Crystal record: Ti3NbCN3 (Cm)

The starting structure is that of TiN (Fm-3m), with 1/4 of the Ti replaced by Nb and 1/4 of the N replaced by C in one ordered arrangement.

The DFT code relaxed the cell in PBEsol, with the DFT code's soft PAW datasets, plane waves to 420 eV, Gaussian smearing of 0.1 eV. A copy was also relaxed with the machine-learned potential MACE-MPA-0.

Computing times, on virtual CPUs of a shared Intel Xeon (Granite Rapids) server
Method | k-points | One run
PBEsol | 14×14×8 | 87 s on 4 CPUs
r2SCAN | 14×14×8 | 2.5 min on 2 CPUs
MACE-MPA-0 | n/a | under 1 s on 1 CPU
One run is the wall time to compute the 8-atom cell from scratch, at fixed geometry with those k-points, plus any analysis of its bands, orbitals and charges, which differs between methods.

The density of states is a broadened average over interpolated bands, and can be 20% or more from the value at the Fermi level itself. The formation energy's elemental references include diamond-cubic C.

The crystal is monoclinic (Cm). Its primitive cell in fractional coordinates:
a, b, c = 5.237, 5.237, 5.24 Å; α, β, γ = 99.67°, 99.67°, 33.5°
C 0.6291 0.6291 0.8712
N 0.1263 0.1263 0.3805
N 0.8747 0.8747 0.6176
N 0.3705 0.3705 0.1316
Ti 0.7476 0.7476 0.2483
Ti 0.5023 0.5023 0.504
Ti 0.2475 0.2475 0.7489
Nb 0.0021 0.0021 0.9981

Property | PBEsol | MACE-MPA-0
Formation energy (eV/atom) | −1.552 | −1.425
Volume per atom (Å³) | 9.76 | 9.95
Bulk modulus (GPa) | 298 | 265
Density of states at E_F (states/eV per atom) | 0.38 | n/a
Shear modulus (GPa) | 196 | 164
Highest phonon at Γ (cm⁻¹) | 686 | 637

It has no band gap in PBEsol, and the states at the Fermi level are mainly Ti d and Nb d.

At 0 K, PBEsol finds no imaginary vibration at the zone centre.